Crystal record: ZrSiC2 (Pmc21)

ZrSiC2 was built from SiC (P63mc) by replacing 50% of the Si by Zr in an ordered pattern.

PBE: plane-wave DFT (Quantum ESPRESSO), gave the structure
PET-MAD-S 1.6: machine-learned potential, relaxed for itself

Computing times, on virtual CPUs of a shared server
Method | k-points | One run
PBE (Quantum ESPRESSO) | 10×6×7 | 1.9 min on 8 CPUs
PET-MAD-S 1.6 | n/a | under 1 s on 1 CPU
One run is the wall time to compute the 8-atom cell from scratch, at fixed geometry with those k-points, plus any analysis of its bands, orbitals and charges, which differs between methods.

The density of states is a broadened average over interpolated bands, and can be 20% or more from the value at the Fermi level itself. The orbitals' densities at the program's own Fermi level add up to more than the PBE density of states. Two such values in three are over 10% too low, and some by half. The formation energy's elemental references include diamond-cubic C.

The crystal is orthorhombic (Pmc21). Its primitive cell in extended XYZ format, in Å:
8
Lattice="1.6809 2.9113 0 -5.4147 3.1262 0 0 0 4.9675" pbc="T T T"
C -0.159 2.033 4.588
C -3.366 1.943 4.326
C -3.574 4.005 2.104
C -2.049 1.183 1.842
Zr -0.128 2.015 2.288
Zr -3.606 4.023 4.772
Si -3.576 2.065 2.458
Si -1.838 1.061 4.942

Property | PBE | PET-MAD-S 1.6
Formation energy (eV/atom) | −0.133 | −0.219
Volume per atom (Å³) | 13.05 | 13.05
Bulk modulus (GPa) | n/a | 163
Density of states at E_F (states/eV per atom) | 0.03 | n/a

It has no band gap in PBE, and the states at the Fermi level are mainly C p and Zr d.

At 0 K, PET-MAD-S 1.6 finds no imaginary vibration in a supercell of 32 atoms.